Relaxed structures: LaZnGeI

In LaZnGeI, every Zn atom was replaced by Mg, Cu or Cd. Each began in the structure of LaZnGeI, and the atoms and the lattice relaxed within its symmetry.

LaZnGeI (R-3m), unstable to distortion according to a learned potential, relaxed in r2SCAN+D3(BJ) (VASP):
{"group": "R-3m", "cell": {"a": 4.326, "c": 42.943}, "sites": [["Ge", "6c", 0, 0, 0.3713], ["I", "6c", 0, 0, 0.2068], ["La", "6c", 0, 0, 0.0766], ["Zn", "6c", 0, 0, 0.3108]]}

LaZnGeI (R-3m), unstable to distortion according to a learned potential, relaxed in rev-vdW-DF2 (VASP):
{"group": "R-3m", "cell": {"a": 4.348, "c": 42.726}, "sites": [["Ge", "6c", 0, 0, 0.3718], ["I", "6c", 0, 0, 0.2064], ["La", "6c", 0, 0, 0.0771], ["Zn", "6c", 0, 0, 0.3098]]}

LaMgGeI (R-3m), relaxed in rev-vdW-DF2 (VASP):
{"group": "R-3m", "cell": {"a": 4.483, "c": 43.198}, "sites": [["Ge", "6c", 0, 0, 0.3765], ["I", "6c", 0, 0, 0.2056], ["La", "6c", 0, 0, 0.0798], ["Mg", "6c", 0, 0, 0.3117]]}

LaCuGeI (R-3m), unstable to distortion according to a learned potential, relaxed in rev-vdW-DF2 (VASP):
{"group": "R-3m", "cell": {"a": 4.224, "c": 42.888}, "sites": [["Cu", "6c", 0, 0, 0.312], ["Ge", "6c", 0, 0, 0.3677], ["I", "6c", 0, 0, 0.2064], ["La", "6c", 0, 0, 0.0763]]}

LaCdGeI (R-3m), relaxed in rev-vdW-DF2 (VASP):
{"group": "R-3m", "cell": {"a": 4.512, "c": 42.769}, "sites": [["Cd", "6c", 0, 0, 0.3103], ["Ge", "6c", 0, 0, 0.3773], ["I", "6c", 0, 0, 0.2058], ["La", "6c", 0, 0, 0.0796]]}

LaCdGeI (R-3m), held on the lattice of LaZnGeI, relaxed in r2SCAN+D3(BJ) (VASP):
{"group": "R-3m", "cell": {"a": 4.327, "c": 42.924}, "sites": [["Cd", "6c", 0, 0, 0.3112], ["Ge", "6c", 0, 0, 0.377], ["I", "6c", 0, 0, 0.2035], ["La", "6c", 0, 0, 0.0806]]}

LaCdGeI (R-3m), held on the lattice of LaZnGeI, relaxed in rev-vdW-DF2 (VASP):
{"group": "R-3m", "cell": {"a": 4.348, "c": 42.711}, "sites": [["Cd", "6c", 0, 0, 0.3107], ["Ge", "6c", 0, 0, 0.3775], ["I", "6c", 0, 0, 0.2032], ["La", "6c", 0, 0, 0.081]]}
